Relaxed structures: HfSnS2Se2

In HfSnS2Se2, every Sn atom was replaced by Ti or Zr. Each began in the structure of HfSnS2Se2, and the atoms and the lattice relaxed within its symmetry.

HfZrS2Se2 (C2), relaxed in PBEsol (VASP) (doubtful):
{"group": "C2", "cell": {"a": 8.213, "b": 10.695, "c": 5.791, "beta": 134.77}, "sites": [["Hf", "2a", 0, 0.0036, 0], ["S", "4c", 0.2387, 0.1246, 0.9921], ["Se", "4c", 0.2482, 0.8757, 0.5105], ["Zr", "2b", 0, 0.2457, 0.5]]}

HfTiS2Se2 (C2), held on the lattice of HfSnS2Se2, relaxed in PBEsol (VASP):
{"group": "C2", "cell": {"a": 8.117, "b": 10.579, "c": 5.709, "beta": 134.56}, "sites": [["Hf", "2a", 0, 0.9954, 0], ["S", "4c", 0.2273, 0.8716, 0.4892], ["Se", "4c", 0.2379, 0.6286, 0.9882], ["Ti", "2b", 0, 0.754, 0.5]]}
